Relaxed structures: SnGeSb2

The amount of Bi in SnGeSb2 was varied, by putting it in place of one Sn atom in cells of 32 and 16 atoms. In each cell the atoms and the lattice relaxed.

SnGeSb2 (I-42d), relaxed in r2SCAN (VASP):
{"group": "I-42d", "cell": {"a": 8.21, "c": 6.227}, "sites": [["Ge", "4a", 0, 0, 0], ["Sb", "8d", 0.2368, 0.75, 0.125], ["Sn", "4b", 0, 0, 0.5]]}

SnGeSb2 (I-42d), relaxed in LDA (CP2K):
{"group": "I-42d", "cell": {"a": 8.064, "c": 6.181}, "sites": [["Ge", "4a", 0, 0, 0], ["Sb", "8d", 0.2365, 0.75, 0.125], ["Sn", "4b", 0, 0, 0.5]]}

Bi substituting for Sn in SnGeSb2 (I-42d), 12.5% Bi, relaxed in PBEsol (VASP):
{"group": "I-4", "cell": {"a": 11.533, "c": 12.357}, "sites": [["Bi", "2b", 0, 0, 0.5], ["Ge", "4e", 0, 0, 0.2459], ["Ge", "4f", 0, 0.5, 0.0021], ["Ge", "8g", 0.2496, 0.2498, 0.1257], ["Sb", "8g", 0.0073, 0.7573, 0.8129], ["Sb", "8g", 0.0075, 0.2574, 0.0634], ["Sb", "8g", 0.0078, 0.7577, 0.3123], ["Sb", "8g", 0.0081, 0.2624, 0.5644], ["Sn", "2a", 0, 0, 0], ["Sn", "2c", 0, 0.5, 0.25], ["Sn", "2d", 0, 0.5, 0.75], ["Sn", "8g", 0.2498, 0.2498, 0.375]]}

Bi substituting for Sn in SnGeSb2 (I-42d), 12.5% Bi, relaxed in LDA (CP2K):
{"group": "I-4", "cell": {"a": 11.455, "c": 12.337}, "sites": [["Bi", "2b", 0, 0, 0.5], ["Ge", "4e", 0, 0, 0.2454], ["Ge", "4f", 0, 0.5, 0.0035], ["Ge", "8g", 0.2496, 0.2497, 0.1267], ["Sb", "8g", 0.0063, 0.7565, 0.8124], ["Sb", "8g", 0.0069, 0.757, 0.3116], ["Sb", "8g", 0.0069, 0.2563, 0.0637], ["Sb", "8g", 0.0075, 0.2626, 0.5648], ["Sn", "2a", 0, 0, 0], ["Sn", "2c", 0, 0.5, 0.25], ["Sn", "2d", 0, 0.5, 0.75], ["Sn", "8g", 0.2497, 0.2497, 0.3749]]}

Bi substituting for Sn in SnGeSb2 (I-42d), 25% Bi, relaxed in PBEsol (VASP):
{"group": "P-4", "cell": {"a": 8.219, "c": 6.126}, "sites": [["Bi", "1c", 0.5, 0.5, 0], ["Ge", "1a", 0, 0, 0], ["Ge", "1d", 0.5, 0.5, 0.5], ["Ge", "2g", 0, 0.5, 0.2512], ["Sb", "4h", 0.2297, 0.2453, 0.1296], ["Sb", "4h", 0.2499, 0.7347, 0.373], ["Sn", "1b", 0, 0, 0.5], ["Sn", "2g", 0, 0.5, 0.7495]]}

Bi substituting for Sn in SnGeSb2 (I-42d), 25% Bi, relaxed in r2SCAN (VASP):
{"group": "P-4", "cell": {"a": 8.307, "c": 6.171}, "sites": [["Bi", "1c", 0.5, 0.5, 0], ["Ge", "1a", 0, 0, 0], ["Ge", "1d", 0.5, 0.5, 0.5], ["Ge", "2g", 0, 0.5, 0.2519], ["Sb", "4h", 0.2316, 0.2451, 0.1302], ["Sb", "4h", 0.2499, 0.7372, 0.3747], ["Sn", "1b", 0, 0, 0.5], ["Sn", "2g", 0, 0.5, 0.7498]]}

Bi substituting for Sn in SnGeSb2 (I-42d), 25% Bi, relaxed in LDA (CP2K):
{"group": "P-4", "cell": {"a": 8.169, "c": 6.114}, "sites": [["Bi", "1c", 0.5, 0.5, 0], ["Ge", "1a", 0, 0, 0], ["Ge", "1d", 0.5, 0.5, 0.5], ["Ge", "2g", 0, 0.5, 0.2535], ["Sb", "4h", 0.2303, 0.2448, 0.13], ["Sb", "4h", 0.2503, 0.7363, 0.3738], ["Sn", "1b", 0, 0, 0.5], ["Sn", "2g", 0, 0.5, 0.7497]]}
